Relaxed structures: CuGe2P3

In CuGe2P3, every Cu atom was replaced by Li or Ag. Each began in the structure of CuGe2P3, and the atoms and the lattice relaxed within its symmetry.

CuGe2P3 (Cc), relaxed in PBEsol (GPAW):
{"group": "Cc", "cell": {"a": 6.537, "b": 11.345, "c": 6.556, "beta": 109.25}, "sites": [["Cu", "4a", 0.5, 0.4153, 0.5002], ["Ge", "4a", 0.019, 0.4181, 0.0082], ["Ge", "4a", 0.4972, 0.2524, 0.0066], ["P", "4a", 0.3636, 0.0822, 0.126], ["P", "4a", 0.3818, 0.2533, 0.6226], ["P", "4a", 0.3925, 0.4233, 0.1386]]}

CuGe2P3 (Cc), relaxed in optPBE-vdW (VASP):
{"group": "Cc", "cell": {"a": 6.638, "b": 11.529, "c": 6.659, "beta": 109.19}, "sites": [["Cu", "4a", 0.4996, 0.4161, 0.4999], ["Ge", "4a", 0.0189, 0.4177, 0.0084], ["Ge", "4a", 0.4975, 0.252, 0.0069], ["P", "4a", 0.3655, 0.0819, 0.1265], ["P", "4a", 0.3816, 0.2531, 0.6233], ["P", "4a", 0.3909, 0.4217, 0.1373]]}

LiGe2P3 (Cc), relaxed in PBEsol (GPAW):
{"group": "Cc", "cell": {"a": 6.638, "b": 11.771, "c": 6.542, "beta": 108.21}, "sites": [["Ge", "4a", 0.0225, 0.4129, 0.0042], ["Ge", "4a", 0.4952, 0.242, 0], ["Li", "4a", 0.4982, 0.4274, 0.5163], ["P", "4a", 0.3754, 0.2494, 0.618], ["P", "4a", 0.3805, 0.0745, 0.1256], ["P", "4a", 0.3823, 0.3992, 0.1381]]}

LiGe2P3 (Cc), relaxed in optPBE-vdW (VASP):
{"group": "Cc", "cell": {"a": 6.721, "b": 11.867, "c": 6.647, "beta": 108.24}, "sites": [["Ge", "4a", 0.0223, 0.4145, 0.0062], ["Ge", "4a", 0.4957, 0.2449, 0.0034], ["Li", "4a", 0.4983, 0.4236, 0.5097], ["P", "4a", 0.3765, 0.2486, 0.6215], ["P", "4a", 0.3792, 0.0767, 0.1277], ["P", "4a", 0.3822, 0.4046, 0.1337]]}

AgGe2P3 (Cc), relaxed in PBEsol (GPAW):
{"group": "Cc", "cell": {"a": 6.702, "b": 11.696, "c": 6.692, "beta": 108.38}, "sites": [["Ag", "4a", 0.0031, 0.0857, 0.0066], ["Ge", "4a", 0.0203, 0.4172, 0.0068], ["Ge", "4a", 0.4949, 0.2475, 0.0041], ["P", "4a", 0.3723, 0.2429, 0.6263], ["P", "4a", 0.3806, 0.411, 0.1262], ["P", "4a", 0.383, 0.0796, 0.1322]]}

AgGe2P3 (Cc), relaxed in optPBE-vdW (VASP):
{"group": "Cc", "cell": {"a": 6.818, "b": 11.924, "c": 6.797, "beta": 108.13}, "sites": [["Ag", "4a", 0.0033, 0.0826, 0.0077], ["Ge", "4a", 0.0206, 0.4161, 0.0068], ["Ge", "4a", 0.4948, 0.2462, 0.0036], ["P", "4a", 0.3718, 0.2432, 0.626], ["P", "4a", 0.3777, 0.4072, 0.1253], ["P", "4a", 0.386, 0.0786, 0.1328]]}
